Relaxed structures: ScN

In ScN, one N atom in 16 was replaced by C, O or Sb. All runs used one cell of 32 atoms, in which the atoms and the lattice relaxed.

ScN (P63/mmc), relaxed in r2SCAN:
{"group": "P6_3/mmc", "cell": {"a": 3.713, "c": 4.487}, "sites": [["N", "2d", "1/3", "2/3", 0.75], ["Sc", "2c", "1/3", "2/3", 0.25]]}

ScN (P63/mmc), relaxed in r2SCAN+D3(BJ):
{"group": "P6_3/mmc", "cell": {"a": 3.699, "c": 4.474}, "sites": [["N", "2d", "1/3", "2/3", 0.75], ["Sc", "2c", "1/3", "2/3", 0.25]]}

C substituting for N in ScN (P63/mmc), 1 in 16, relaxed in r2SCAN:
{"group": "P-6m2", "cell": {"a": 7.457, "c": 8.973}, "sites": [["C", "1a", 0, 0, 0], ["N", "1b", 0, 0, 0.5], ["N", "2i", "2/3", "1/3", 0.2504], ["N", "3j", 0.5002, 0.0005, 0], ["N", "3k", 0.5003, 0.0005, 0.5], ["N", "6n", 0.1675, 0.3351, 0.2518], ["Sc", "1e", "2/3", "1/3", 0], ["Sc", "1f", "2/3", "1/3", 0.5], ["Sc", "2g", 0, 0, 0.2517], ["Sc", "3j", 0.1692, 0.3385, 0], ["Sc", "3k", 0.1675, 0.3351, 0.5], ["Sc", "6n", 0.5002, 0.0004, 0.25]]}

C substituting for N in ScN (P63/mmc), 1 in 16, relaxed in PBE:
{"group": "P-6m2", "cell": {"a": 7.482, "c": 8.995}, "sites": [["C", "1a", 0, 0, 0], ["N", "1b", 0, 0, 0.5], ["N", "2i", "2/3", "1/3", 0.2504], ["N", "3j", 0.5002, 0.0005, 0], ["N", "3k", 0.5003, 0.0005, 0.5], ["N", "6n", 0.1675, 0.3351, 0.2517], ["Sc", "1e", "2/3", "1/3", 0], ["Sc", "1f", "2/3", "1/3", 0.5], ["Sc", "2g", 0, 0, 0.2514], ["Sc", "3j", 0.1691, 0.3382, 0], ["Sc", "3k", 0.1674, 0.3349, 0.5], ["Sc", "6n", 0.5002, 0.0004, 0.25]]}

C substituting for N in ScN (P63/mmc), 1 in 16, relaxed in r2SCAN+D3(BJ):
{"group": "P-6m2", "cell": {"a": 7.428, "c": 8.946}, "sites": [["C", "1a", 0, 0, 0], ["N", "1b", 0, 0, 0.5], ["N", "2i", "2/3", "1/3", 0.2504], ["N", "3j", 0.5003, 0.0005, 0], ["N", "3k", 0.5002, 0.0005, 0.5], ["N", "6n", 0.1675, 0.335, 0.2518], ["Sc", "1e", "2/3", "1/3", 0], ["Sc", "1f", "2/3", "1/3", 0.5], ["Sc", "2g", 0, 0, 0.2517], ["Sc", "3j", 0.1692, 0.3385, 0], ["Sc", "3k", 0.1675, 0.335, 0.5], ["Sc", "6n", 0.5002, 0.0005, 0.25]]}

O substituting for N in ScN (P63/mmc), 1 in 16, relaxed in r2SCAN:
{"group": "P-6m2", "cell": {"a": 7.416, "c": 8.97}, "sites": [["N", "1b", 0, 0, 0.5], ["N", "2i", "2/3", "1/3", 0.2493], ["N", "3j", 0.0022, 0.5011, 0], ["N", "3k", 0.0009, 0.5005, 0.5], ["N", "6n", 0.1652, 0.3304, 0.248], ["O", "1a", 0, 0, 0], ["Sc", "1e", "2/3", "1/3", 0], ["Sc", "1f", "2/3", "1/3", 0.5], ["Sc", "2g", 0, 0, 0.2557], ["Sc", "3j", 0.1686, 0.3372, 0], ["Sc", "3k", 0.1676, 0.3351, 0.5], ["Sc", "6n", 0.5004, 0.0007, 0.2506]]}

O substituting for N in ScN (P63/mmc), 1 in 16, relaxed in PBE:
{"group": "P-6m2", "cell": {"a": 7.442, "c": 8.995}, "sites": [["N", "1b", 0, 0, 0.5], ["N", "2i", "2/3", "1/3", 0.2493], ["N", "3j", 0.0022, 0.5011, 0], ["N", "3k", 0.0009, 0.5004, 0.5], ["N", "6n", 0.1653, 0.3305, 0.2482], ["O", "1a", 0, 0, 0], ["Sc", "1e", "2/3", "1/3", 0], ["Sc", "1f", "2/3", "1/3", 0.5], ["Sc", "2g", 0, 0, 0.2559], ["Sc", "3j", 0.1687, 0.3373, 0], ["Sc", "3k", 0.1676, 0.3353, 0.5], ["Sc", "6n", 0.5004, 0.0007, 0.2506]]}

O substituting for N in ScN (P63/mmc), 1 in 16, relaxed in r2SCAN+D3(BJ):
{"group": "P-6m2", "cell": {"a": 7.387, "c": 8.945}, "sites": [["N", "1b", 0, 0, 0.5], ["N", "2i", "2/3", "1/3", 0.2493], ["N", "3j", 0.0022, 0.5011, 0], ["N", "3k", 0.0009, 0.5004, 0.5], ["N", "6n", 0.1652, 0.3305, 0.248], ["O", "1a", 0, 0, 0], ["Sc", "1e", "2/3", "1/3", 0], ["Sc", "1f", "2/3", "1/3", 0.5], ["Sc", "2g", 0, 0, 0.2557], ["Sc", "3j", 0.1685, 0.337, 0], ["Sc", "3k", 0.1675, 0.3351, 0.5], ["Sc", "6n", 0.5004, 0.0007, 0.2506]]}

Sb substituting for N in ScN (P63/mmc), 1 in 16, relaxed in r2SCAN:
{"group": "P-6m2", "cell": {"a": 7.589, "c": 9.203}, "sites": [["N", "1b", 0, 0, 0.5], ["N", "2i", "2/3", "1/3", 0.2518], ["N", "3j", 0.5019, 0.0037, 0], ["N", "3k", 0.5018, 0.0036, 0.5], ["N", "6n", 0.1724, 0.3448, 0.259], ["Sb", "1a", 0, 0, 0], ["Sc", "1e", "2/3", "1/3", 0], ["Sc", "1f", "2/3", "1/3", 0.5], ["Sc", "2g", 0, 0, 0.2771], ["Sc", "3j", 0.1914, 0.3827, 0], ["Sc", "3k", 0.1725, 0.345, 0.5], ["Sc", "6n", 0.5014, 0.0027, 0.2556]]}

Sb substituting for N in ScN (P63/mmc), 1 in 16, relaxed in PBE:
{"group": "P-6m2", "cell": {"a": 7.615, "c": 9.23}, "sites": [["N", "1b", 0, 0, 0.5], ["N", "2i", "2/3", "1/3", 0.252], ["N", "3j", 0.5022, 0.0043, 0], ["N", "3k", 0.5017, 0.0035, 0.5], ["N", "6n", 0.1723, 0.3446, 0.259], ["Sb", "1a", 0, 0, 0], ["Sc", "1e", "2/3", "1/3", 0], ["Sc", "1f", "2/3", "1/3", 0.5], ["Sc", "2g", 0, 0, 0.2774], ["Sc", "3j", 0.1918, 0.3837, 0], ["Sc", "3k", 0.1726, 0.3451, 0.5], ["Sc", "6n", 0.5014, 0.0027, 0.2558]]}

Sb substituting for N in ScN (P63/mmc), 1 in 16, relaxed in r2SCAN+D3(BJ):
{"group": "P-6m2", "cell": {"a": 7.558, "c": 9.172}, "sites": [["N", "1b", 0, 0, 0.5], ["N", "2i", "2/3", "1/3", 0.2517], ["N", "3j", 0.5021, 0.0042, 0], ["N", "3k", 0.5018, 0.0035, 0.5], ["N", "6n", 0.1723, 0.3445, 0.2586], ["Sb", "1a", 0, 0, 0], ["Sc", "1e", "2/3", "1/3", 0], ["Sc", "1f", "2/3", "1/3", 0.5], ["Sc", "2g", 0, 0, 0.2768], ["Sc", "3j", 0.1914, 0.3828, 0], ["Sc", "3k", 0.1724, 0.3448, 0.5], ["Sc", "6n", 0.5014, 0.0028, 0.2554]]}
